Relaxed structures: Ba4SnF10

In Ba4SnF10, every F atom was replaced by H, Cl or Br. Each began in the structure of Ba4SnF10, and the atoms and the lattice relaxed within its symmetry.

Ba4SnF10 (I4/m), relaxed in HSE06 (VASP):
{"group": "I4/m", "cell": {"a": 9.694, "c": 6.136}, "sites": [["Ba", "8h", 0.1007, 0.7021, 0.5], ["F", "4d", 0, 0.5, 0.25], ["F", "16i", 0.0974, 0.1941, 0.2419], ["Sn", "2a", 0, 0, 0]]}

Ba4SnF10 (I4/m), relaxed in PBEsol (VASP):
{"group": "I4/m", "cell": {"a": 9.582, "c": 6.066}, "sites": [["Ba", "8h", 0.1006, 0.7021, 0.5], ["F", "4d", 0, 0.5, 0.25], ["F", "16i", 0.0974, 0.1941, 0.2418], ["Sn", "2a", 0, 0, 0]]}

Ba4SnH10 (I4/m), unstable to distortion according to a learned potential, relaxed in PBEsol (VASP):
{"group": "I4/m", "cell": {"a": 9.578, "c": 6.056}, "sites": [["Ba", "8h", 0.1019, 0.7046, 0.5], ["H", "4d", 0, 0.5, 0.25], ["H", "16i", 0.0935, 0.1895, 0.2337], ["Sn", "2a", 0, 0, 0]]}

Ba4SnH10 (I4/m), unstable to distortion according to a learned potential, relaxed in r2SCAN (VASP):
{"group": "I4/m", "cell": {"a": 9.718, "c": 6.149}, "sites": [["Ba", "8h", 0.1017, 0.7043, 0.5], ["H", "4d", 0, 0.5, 0.25], ["H", "16i", 0.0941, 0.1898, 0.2348], ["Sn", "2a", 0, 0, 0]]}

Ba4SnCl10 (I4/m), relaxed in PBEsol (VASP):
{"group": "I4/m", "cell": {"a": 11.288, "c": 7.147}, "sites": [["Ba", "8h", 0.1005, 0.7021, 0.5], ["Cl", "4d", 0, 0.5, 0.25], ["Cl", "16i", 0.0974, 0.194, 0.2418], ["Sn", "2a", 0, 0, 0]]}

Ba4SnCl10 (I4/m), relaxed in r2SCAN (VASP):
{"group": "I4/m", "cell": {"a": 11.453, "c": 7.251}, "sites": [["Ba", "8h", 0.1005, 0.7022, 0.5], ["Cl", "4d", 0, 0.5, 0.25], ["Cl", "16i", 0.0974, 0.1938, 0.2417], ["Sn", "2a", 0, 0, 0]]}

Ba4SnBr10 (I4/m), relaxed in PBEsol (VASP):
{"group": "I4/m", "cell": {"a": 11.869, "c": 7.516}, "sites": [["Ba", "8h", 0.1003, 0.7021, 0.5], ["Br", "4d", 0, 0.5, 0.25], ["Br", "16i", 0.0975, 0.1939, 0.2417], ["Sn", "2a", 0, 0, 0]]}

Ba4SnBr10 (I4/m), relaxed in r2SCAN (VASP):
{"group": "I4/m", "cell": {"a": 12.06, "c": 7.636}, "sites": [["Ba", "8h", 0.1004, 0.7021, 0.5], ["Br", "4d", 0, 0.5, 0.25], ["Br", "16i", 0.0976, 0.1938, 0.2418], ["Sn", "2a", 0, 0, 0]]}
